Computed properties of Ta3Zr2NbSn2 (Pm)

Ta3Zr2NbSn2 was derived from Ta3Nb3Sn2 (Pmm2; itself made from Nb3Sn by substitution) by replacing 66.7% of the Nb by Zr in an ordered pattern.

How was it computed?
The geometry is from PBEsol (Quantum ESPRESSO, 60 Ry cutoff) under symmetry constraints. Single-point runs followed with LAK (VASP). Values from the machine-learned potential PET-MAD-S 1.6 follow a separate relaxation.

Computing times, on virtual CPUs of a shared server
Method | k-points | One run
PBEsol (Quantum ESPRESSO) | 7×7×7 | 3.4 min on 16 CPUs
LAK (VASP) | 7×7×7 | not given
PET-MAD-S 1.6 | n/a | under 1 s on 1 CPU
One run is the wall time to compute the 8-atom cell from scratch, at fixed geometry with those k-points, plus any analysis of its bands, orbitals and charges, which differs between methods.

The density of states is a broadened average over interpolated bands, and can be 20% or more from the value at the Fermi level itself.

Where are the atoms?
The crystal is monoclinic (Pm). Its primitive cell in extended XYZ format, in Å:
8
Lattice="5.2867 0 0.0181 0 5.4026 0 0.0177 0 5.372" pbc="T T T"
Zr 0.018 2.701 4.046
Zr 3.957 0 2.677
Nb 1.36 0 2.649
Sn 0.022 0 5.363
Sn 2.644 2.701 2.71
Ta 0.032 2.701 1.297
Ta 2.624 1.372 0.052
Ta 2.624 4.031 0.052

What is known of its stability?
At 0 K, PET-MAD-S 1.6 finds no imaginary vibration in a supercell of 64 atoms. Its PBEsol energy of mixing from Ta3Nb3Sn2 and Ta3Zr3Sn2 in the Pmm2 structure is +14 meV/atom.

What does the calculation predict?
Formation energy (eV/atom): PBEsol gives −0.159, PET-MAD-S 1.6 gives −0.183
Volume per atom (Å³): PBEsol gives 19.18, PET-MAD-S 1.6 gives 19.71
Bulk modulus (GPa): PET-MAD-S 1.6 gives 129
Density of states within 0.4 eV of E_F (states/eV per atom): PBEsol gives 1.17, LAK gives 1.04

It has no band gap in PBEsol, and the states at the Fermi level are mainly Ta d and Zr d.